Relaxed structures: Pb3SnS4

Films of Pb3SnS4 with (010) faces were cut to different thicknesses. Each has the bulk's composition, and bare surfaces. Indices refer to the conventional cell of the ordered crystal (P21/m). On the cubic axes of the simpler crystal in which Sn and Pb aren't told apart, (010) is of the type {110}. The in-plane lattice was held at the bulk's, and all atoms relaxed.

Pb3SnS4 (P21/m), relaxed in HSE06:
{"group": "P2_1/m", "cell": {"a": 7.42, "b": 4.198, "c": 13.915, "beta": 99.2}, "sites": [["Pb", "2e", 0.1329, 0.75, 0.1289], ["Pb", "2e", 0.3654, 0.25, 0.3706], ["Pb", "2e", 0.3852, 0.75, 0.8774], ["S", "2e", 0.0199, 0.25, 0.2598], ["S", "2e", 0.2165, 0.75, 0.4935], ["S", "2e", 0.2704, 0.25, 0.0054], ["S", "2e", 0.474, 0.75, 0.2444], ["Sn", "2e", 0.1031, 0.25, 0.6184]]}

Pb3SnS4 (P21/m), relaxed in PBEsol:
{"group": "P2_1/m", "cell": {"a": 7.186, "b": 4.143, "c": 13.742, "beta": 100.06}, "sites": [["Pb", "2e", 0.126, 0.75, 0.1278], ["Pb", "2e", 0.3744, 0.75, 0.8743], ["Pb", "2e", 0.3754, 0.25, 0.3772], ["S", "2e", 0.0003, 0.75, 0.7446], ["S", "2e", 0.2383, 0.75, 0.5012], ["S", "2e", 0.2497, 0.25, 0.0011], ["S", "2e", 0.4969, 0.25, 0.7473], ["Sn", "2e", 0.1222, 0.25, 0.6234]]}

Pb3SnS4 (P21/m), relaxed in r2SCAN+rVV10:
{"group": "P2_1/m", "cell": {"a": 7.253, "b": 4.173, "c": 13.843, "beta": 99.93}, "sites": [["Pb", "2e", 0.128, 0.75, 0.1275], ["Pb", "2e", 0.3753, 0.25, 0.3754], ["Pb", "2e", 0.3754, 0.75, 0.8743], ["S", "2e", 0.0062, 0.25, 0.2573], ["S", "2e", 0.2312, 0.75, 0.4982], ["S", "2e", 0.2557, 0.25, 0.0025], ["S", "2e", 0.4944, 0.75, 0.2499], ["Sn", "2e", 0.1143, 0.25, 0.6218]]}

The (010) surface of Pb3SnS4 (P21/m), 4.1 Å film, relaxed in HSE06:
16
Lattice="13.9847 0.1515 0 -1.1994 7.291 0 0 0 15.0695" pbc="T T F"
Pb 4.961 2.794 6.503
Pb 0.998 4.563 6.475
Pb 11.162 6.7 6.513
Sn 8.737 1.399 6.552
S 5.903 5.437 6.828
S -0.275 1.795 6.912
S 9.868 3.832 6.93
S 2.348 7.131 6.885
S 2.918 3.61 8.14
S 10.438 0.312 8.184
S 6.882 2.005 8.241
S 13.06 5.647 8.158
Sn 4.048 6.043 8.518
Pb 1.623 0.742 8.556
Pb 11.788 2.879 8.595
Pb 7.824 4.648 8.566

The (010) surface of Pb3SnS4 (P21/m), 4.1 Å film, relaxed in PBEsol:
16
Lattice="13.7471 0.0047 0 -1.2534 7.0701 0 0 0 15.0695" pbc="T T F"
Pb 4.758 2.637 6.476
Pb 0.93 4.393 6.479
Pb 10.862 6.208 6.528
Sn 8.44 0.926 6.564
S 5.881 5.355 6.848
S 2.272 7.029 6.824
S -0.303 1.756 6.877
S 9.639 3.535 6.908
S 10.221 0.046 8.245
S 6.612 1.72 8.222
S 2.855 3.54 8.162
S 12.797 5.318 8.193
Pb 1.631 0.867 8.542
Sn 4.054 6.149 8.505
Pb 11.564 2.682 8.59
Pb 7.736 4.438 8.594

The (010) surface of Pb3SnS4 (P21/m), 4.1 Å film, relaxed in r2SCAN:
16
Lattice="13.9541 0.0671 0 -1.2402 7.2423 0 0 0 15.0695" pbc="T T F"
Sn 8.662 1.241 6.545
Pb 4.908 2.732 6.48
Pb 0.963 4.51 6.462
Pb 11.075 6.522 6.501
S 5.906 5.415 6.846
S -0.285 1.793 6.914
S 9.817 3.715 6.932
S 2.325 7.126 6.885
S 2.897 3.594 8.138
S 10.389 0.183 8.184
S 6.808 1.894 8.223
S 12.999 5.516 8.155
Sn 4.052 6.068 8.524
Pb 1.639 0.788 8.568
Pb 11.751 2.799 8.608
Pb 7.806 4.578 8.589

The (010) surface of Pb3SnS4 (P21/m), 4.1 Å film, relaxed in r2SCAN+rVV10:
16
Lattice="13.8374 0.0166 0 -1.2555 7.1449 0 0 0 15.0695" pbc="T T F"
Sn 8.526 1.029 6.545
Pb 4.817 2.677 6.453
Pb 0.938 4.442 6.453
Pb 10.943 6.317 6.501
S -0.299 1.773 6.905
S 9.708 3.589 6.936
S 5.9 5.389 6.869
S 2.293 7.083 6.86
S 2.874 3.573 8.133
S 10.289 0.078 8.209
S 6.682 1.772 8.2
S 12.881 5.388 8.164
Sn 4.056 6.132 8.524
Pb 1.639 0.844 8.568
Pb 11.644 2.72 8.617
Pb 7.765 4.484 8.616

The (010) surface of Pb3SnS4 (P21/m), 6.2 Å film, relaxed in HSE06:
24
Lattice="13.9847 0.1515 0 -1.1994 7.291 0 0 0 17.1389" pbc="T T F"
S 3.715 0.269 6.64
Sn 8.444 0.678 6.612
S -0.155 2.103 6.587
Pb 4.72 2.548 6.581
S 10.003 4.046 6.589
Pb 0.906 4.359 6.605
S 6.164 5.846 6.644
Pb 11.02 6.322 6.587
Pb 1.595 0.946 8.569
S 6.731 1.785 8.569
Pb 11.762 2.87 8.569
S 2.931 3.677 8.569
Pb 8.012 4.572 8.569
S 13.041 5.63 8.569
Sn 4.2 6.501 8.569
S 9.177 7.385 8.569
S 3.715 0.269 10.499
Sn 8.444 0.678 10.527
Pb 0.906 4.359 10.534
S 6.164 5.846 10.495
S -0.155 2.103 10.552
Pb 4.72 2.548 10.557
S 10.003 4.046 10.55
Pb 11.02 6.322 10.552

The (010) surface of Pb3SnS4 (P21/m), 6.2 Å film, relaxed in PBEsol:
24
Lattice="13.7471 0.0047 0 -1.2534 7.0701 0 0 0 17.1389" pbc="T T F"
Sn 8.32 0.626 6.606
S -0.193 1.972 6.594
Pb 4.648 2.472 6.572
S 9.758 3.743 6.591
Pb 0.876 4.262 6.61
Pb 10.768 6.06 6.587
S 3.65 0.149 6.68
S 5.936 5.554 6.686
S 10.196 0.009 8.569
Pb 1.559 0.896 8.569
S 6.615 1.68 8.569
Pb 11.53 2.647 8.569
S 2.897 3.593 8.569
Pb 7.821 4.324 8.569
S 12.772 5.348 8.569
Sn 4.065 6.226 8.569
S 3.65 0.149 10.459
Sn 8.32 0.626 10.533
S -0.193 1.972 10.545
S 9.758 3.743 10.547
Pb 0.876 4.262 10.529
S 5.936 5.554 10.453
Pb 4.648 2.472 10.567
Pb 10.768 6.06 10.552

The (010) surface of Pb3SnS4 (P21/m), 6.2 Å film, relaxed in r2SCAN:
24
Lattice="13.9541 0.0671 0 -1.2402 7.2423 0 0 0 17.1389" pbc="T T F"
S 3.706 0.223 6.649
Sn 8.427 0.627 6.595
S -0.174 2.072 6.584
Pb 4.712 2.52 6.566
S 9.944 3.939 6.584
Pb 0.896 4.342 6.593
Pb 10.959 6.233 6.577
S 6.082 5.745 6.656
Pb 1.58 0.921 8.569
S 6.729 1.733 8.569
Pb 11.711 2.768 8.569
S 2.929 3.666 8.569
Pb 7.962 4.465 8.569
S 12.99 5.526 8.569
Sn 4.146 6.409 8.569
S 9.107 7.287 8.569
S 3.706 0.223 10.49
Sn 8.427 0.627 10.544
Pb 0.896 4.342 10.546
S 6.082 5.745 10.483
S -0.174 2.072 10.555
Pb 4.712 2.52 10.573
S 9.944 3.939 10.555
Pb 10.959 6.233 10.562

The (010) surface of Pb3SnS4 (P21/m), 6.2 Å film, relaxed in r2SCAN+rVV10:
24
Lattice="13.8374 0.0166 0 -1.2555 7.1449 0 0 0 17.1389" pbc="T T F"
Sn 8.358 0.606 6.58
S -0.185 2.019 6.58
Pb 4.684 2.482 6.554
S 9.836 3.824 6.58
Pb 0.88 4.3 6.588
Pb 10.842 6.13 6.571
S 3.677 0.176 6.662
S 5.987 5.624 6.667
S 10.251 0.016 8.569
Pb 1.566 0.91 8.569
S 6.673 1.688 8.569
Pb 11.602 2.689 8.569
S 2.913 3.621 8.569
Pb 7.88 4.37 8.569
S 12.862 5.412 8.569
Sn 4.091 6.297 8.569
S 3.677 0.176 10.477
S 5.987 5.624 10.472
Sn 8.358 0.606 10.559
S -0.185 2.019 10.558
Pb 4.684 2.482 10.585
S 9.836 3.824 10.559
Pb 0.88 4.3 10.551
Pb 10.842 6.13 10.568

The (010) surface of Pb3SnS4 (P21/m), 8.3 Å film, relaxed in HSE06:
32
Lattice="13.9847 0.1515 0 -1.1994 7.291 0 0 0 19.2084" pbc="T T F"
Sn 8.643 1.254 6.436
Pb 4.946 3.043 6.401
Pb 1.164 4.856 6.442
Pb 11.291 6.801 6.365
S 0.023 2.421 6.836
S 10.141 4.408 6.797
S 6.29 6.22 6.826
S 3.854 0.588 6.862
S 10.685 0.72 8.024
S 7.005 2.501 8.075
S 3.256 4.339 8.133
S -0.638 6.057 8.108
Pb 11.886 3.17 8.491
Pb 8.108 5.012 8.537
Sn 4.371 6.759 8.513
Pb 1.745 1.199 8.558
Sn 8.414 0.683 10.695
Pb 4.677 2.431 10.671
Pb 0.9 4.272 10.718
Pb 11.041 6.243 10.65
S 13.423 1.385 11.101
S 9.529 3.104 11.075
S 5.781 4.942 11.134
S 2.101 6.723 11.185
S 8.932 6.855 12.347
S 6.495 1.222 12.383
S 2.644 3.035 12.411
S 12.762 5.022 12.372
Pb 1.494 0.641 12.844
Pb 11.622 2.586 12.766
Pb 7.839 4.4 12.808
Sn 4.142 6.188 12.772

The (010) surface of Pb3SnS4 (P21/m), 8.3 Å film, relaxed in PBEsol:
32
Lattice="13.7471 0.0047 0 -1.2534 7.0701 0 0 0 19.2084" pbc="T T F"
Pb 11.07 6.536 6.431
Sn 8.553 1.245 6.516
Pb 4.878 3.005 6.474
Pb 1.139 4.773 6.493
S -0.028 2.288 6.846
S 9.896 4.081 6.839
S 3.77 0.497 6.899
S 6.11 5.915 6.859
S 10.497 0.546 8.139
S 6.843 2.304 8.193
S 3.128 4.126 8.235
S -0.703 5.832 8.19
Pb 1.734 1.213 8.612
Pb 11.701 3.004 8.567
Pb 7.941 4.827 8.614
Sn 4.268 6.552 8.582
Sn 8.225 0.523 10.626
Pb 4.553 2.248 10.594
Pb 0.792 4.071 10.642
Pb 10.76 5.862 10.596
S 13.197 1.243 11.018
S 9.365 2.949 10.973
S 5.651 4.771 11.015
S 1.996 6.529 11.069
S 6.383 1.159 12.349
S 8.723 6.578 12.309
S 2.597 2.994 12.369
S 12.522 4.787 12.362
Pb 11.355 2.302 12.715
Pb 7.615 4.07 12.735
Sn 3.94 5.83 12.692
Pb 1.424 0.538 12.777

The (010) surface of Pb3SnS4 (P21/m), 8.3 Å film, relaxed in r2SCAN:
32
Lattice="13.9541 0.0671 0 -1.2402 7.2423 0 0 0 19.2084" pbc="T T F"
Sn 8.631 1.217 6.418
Pb 4.931 3.018 6.383
Pb 1.142 4.834 6.429
Pb 11.245 6.705 6.351
S 0.006 2.387 6.842
S 10.093 4.303 6.804
S 6.236 6.126 6.818
S 3.837 0.551 6.854
S 10.656 0.645 8.017
S 6.976 2.434 8.07
S 3.219 4.275 8.137
S -0.673 6.007 8.115
Pb 11.852 3.092 8.514
Sn 4.327 6.69 8.51
Pb 1.749 1.197 8.575
Pb 8.069 4.944 8.552
Pb 10.965 6.112 10.633
Sn 8.387 0.62 10.699
Pb 4.645 2.366 10.657
Pb 0.862 4.218 10.695
S 13.387 1.302 11.094
S 9.495 3.035 11.071
S 5.738 4.875 11.139
S 2.058 6.664 11.191
S 6.477 1.183 12.391
S 2.621 3.007 12.405
S 12.708 4.922 12.366
S 8.877 6.758 12.354
Pb 11.572 2.475 12.779
Pb 7.783 4.292 12.825
Sn 4.083 6.092 12.791
Pb 1.469 0.604 12.857

The (010) surface of Pb3SnS4 (P21/m), 8.3 Å film, relaxed in r2SCAN+rVV10:
32
Lattice="13.8374 0.0166 0 -1.2555 7.1449 0 0 0 19.2084" pbc="T T F"
Sn 8.582 1.218 6.439
Pb 4.896 3.005 6.402
Pb 1.135 4.797 6.443
Pb 11.144 6.598 6.367
S 9.985 4.183 6.834
S 6.161 6.01 6.842
S 3.802 0.525 6.88
S -0.007 2.339 6.86
S 10.57 0.591 8.051
S 6.905 2.369 8.103
S -0.689 5.918 8.141
S 3.172 4.197 8.173
Sn 4.288 6.61 8.543
Pb 1.743 1.203 8.608
Pb 11.762 3.03 8.555
Pb 7.992 4.876 8.595
Pb 4.59 2.286 10.613
Pb 10.839 5.958 10.601
Sn 8.294 0.551 10.665
Pb 0.82 4.132 10.653
S 9.41 2.965 11.035
S 13.271 1.243 11.068
S 5.677 4.793 11.105
S 2.012 6.57 11.158
S 12.589 4.822 12.349
S 8.78 6.637 12.329
S 6.421 1.151 12.367
S 2.597 2.978 12.374
Pb 1.437 0.564 12.841
Pb 11.447 2.364 12.765
Pb 7.686 4.157 12.806
Sn 4 5.943 12.769

The (010) surface of Pb3SnS4 (P21/m), 10.3 Å film, relaxed in HSE06:
40
Lattice="13.9847 0.1515 0 -1.1994 7.291 0 0 0 21.2779" pbc="T T F"
Pb 4.744 2.509 6.526
Pb 0.874 4.369 6.53
Pb 11.061 6.311 6.528
S 3.694 0.142 6.645
Sn 8.408 0.684 6.596
S -0.218 2.028 6.569
S 9.973 3.973 6.58
S 6.091 5.761 6.674
S 2.921 3.672 8.322
S 9.2 7.387 8.349
S 6.714 1.797 8.415
Pb 11.76 2.853 8.414
S 13.068 5.627 8.431
Sn 4.185 6.444 8.444
Pb 1.607 0.956 8.457
Pb 8.013 4.597 8.478
S 3.623 0.407 10.639
Sn 8.523 0.831 10.639
S -0.122 2.145 10.639
Pb 4.73 2.694 10.639
S 10.037 4.11 10.639
Pb 0.952 4.481 10.639
S 6.317 5.92 10.639
Pb 11.118 6.434 10.639
Pb 1.607 0.956 12.821
Pb 8.013 4.597 12.8
S 13.068 5.627 12.846
Sn 4.185 6.444 12.834
S 6.714 1.797 12.863
Pb 11.76 2.853 12.864
S 9.2 7.387 12.929
S 2.921 3.672 12.956
S 3.694 0.142 14.633
S 6.091 5.761 14.603
Sn 8.408 0.684 14.682
S -0.218 2.028 14.709
S 9.973 3.973 14.697
Pb 0.874 4.369 14.748
Pb 11.061 6.311 14.749
Pb 4.744 2.509 14.752

The (010) surface of Pb3SnS4 (P21/m), 10.3 Å film, relaxed in PBEsol:
40
Lattice="13.7471 0.0047 0 -1.2534 7.0701 0 0 0 21.2779" pbc="T T F"
Sn 8.307 0.636 6.632
S -0.236 1.894 6.596
Pb 4.659 2.457 6.565
S 9.712 3.676 6.613
Pb 0.847 4.277 6.553
Pb 10.818 6.043 6.557
S 3.6 0.071 6.681
S 5.918 5.477 6.706
S 10.242 0.008 8.43
S 2.849 3.583 8.394
Pb 1.567 0.9 8.495
S 6.596 1.698 8.469
Pb 11.535 2.638 8.461
Pb 7.815 4.357 8.523
S 12.799 5.338 8.452
Sn 4.045 6.184 8.506
S 3.582 0.225 10.639
Sn 8.369 0.763 10.639
S -0.195 1.992 10.639
Pb 4.674 2.584 10.639
S 9.797 3.764 10.639
Pb 0.912 4.37 10.639
S 6.03 5.602 10.639
Pb 10.87 6.153 10.639
S 10.242 0.008 12.848
Pb 1.567 0.9 12.783
S 6.596 1.698 12.809
Pb 11.535 2.638 12.817
Pb 7.815 4.357 12.755
S 12.799 5.338 12.826
Sn 4.045 6.184 12.772
S 2.849 3.583 12.884
S 3.6 0.071 14.597
Sn 8.307 0.636 14.646
S 5.918 5.477 14.572
S -0.236 1.894 14.681
Pb 4.659 2.457 14.713
S 9.712 3.676 14.665
Pb 0.847 4.277 14.725
Pb 10.818 6.043 14.721

The (010) surface of Pb3SnS4 (P21/m), 10.3 Å film, relaxed in r2SCAN:
40
Lattice="13.9541 0.0671 0 -1.2402 7.2423 0 0 0 21.2779" pbc="T T F"
Pb 4.733 2.478 6.506
Pb 0.85 4.35 6.509
Pb 11.011 6.209 6.508
S 3.676 0.101 6.648
Sn 8.393 0.629 6.573
S -0.241 1.992 6.567
S 9.911 3.859 6.58
S 6.024 5.656 6.681
S 2.907 3.65 8.307
S 9.142 7.283 8.331
S 6.704 1.747 8.406
Pb 11.709 2.751 8.423
S 13.014 5.519 8.428
Pb 1.592 0.934 8.459
Pb 7.966 4.496 8.485
Sn 4.127 6.352 8.452
S 3.613 0.372 10.639
Sn 8.494 0.797 10.639
S -0.138 2.122 10.639
Pb 4.731 2.669 10.639
S 9.988 4.014 10.639
Pb 0.943 4.473 10.639
S 6.243 5.834 10.639
Pb 11.063 6.357 10.639
Pb 1.592 0.934 12.819
Pb 7.966 4.496 12.793
S 13.014 5.519 12.849
Sn 4.127 6.352 12.826
S 6.704 1.747 12.872
Pb 11.709 2.751 12.855
S 9.142 7.283 12.947
S 2.907 3.65 12.971
S 3.676 0.101 14.63
S 6.024 5.656 14.597
Sn 8.393 0.629 14.705
S -0.241 1.992 14.711
S 9.911 3.859 14.698
Pb 4.733 2.478 14.772
Pb 0.85 4.35 14.769
Pb 11.011 6.209 14.77

The (010) surface of Pb3SnS4 (P21/m), 10.3 Å film, relaxed in r2SCAN+rVV10:
40
Lattice="13.8374 0.0166 0 -1.2555 7.1449 0 0 0 21.2779" pbc="T T F"
Pb 4.692 2.45 6.505
Pb 0.834 4.306 6.509
Pb 10.9 6.095 6.509
Sn 8.333 0.606 6.572
S -0.251 1.936 6.576
S 9.794 3.738 6.594
S 3.634 0.068 6.661
S 5.945 5.533 6.696
S 2.872 3.601 8.323
S 9.04 7.15 8.347
S 6.643 1.702 8.415
Pb 11.603 2.671 8.445
S 12.885 5.397 8.438
Pb 1.576 0.917 8.474
Pb 7.88 4.401 8.505
Sn 4.069 6.249 8.476
S 3.591 0.328 10.639
Sn 8.428 0.78 10.639
S -0.154 2.076 10.639
Pb 4.703 2.637 10.639
S 9.891 3.897 10.639
Pb 0.937 4.432 10.639
S 6.141 5.72 10.639
Pb 10.955 6.254 10.639
Pb 1.576 0.917 12.804
Pb 11.603 2.671 12.833
Pb 7.88 4.401 12.773
S 12.885 5.397 12.84
Sn 4.069 6.249 12.802
S 6.643 1.702 12.863
S 9.04 7.15 12.93
S 2.872 3.601 12.955
S 3.634 0.068 14.616
S 5.945 5.533 14.582
Sn 8.333 0.606 14.706
S -0.251 1.936 14.702
S 9.794 3.738 14.684
Pb 4.692 2.45 14.772
Pb 0.834 4.306 14.769
Pb 10.9 6.095 14.769
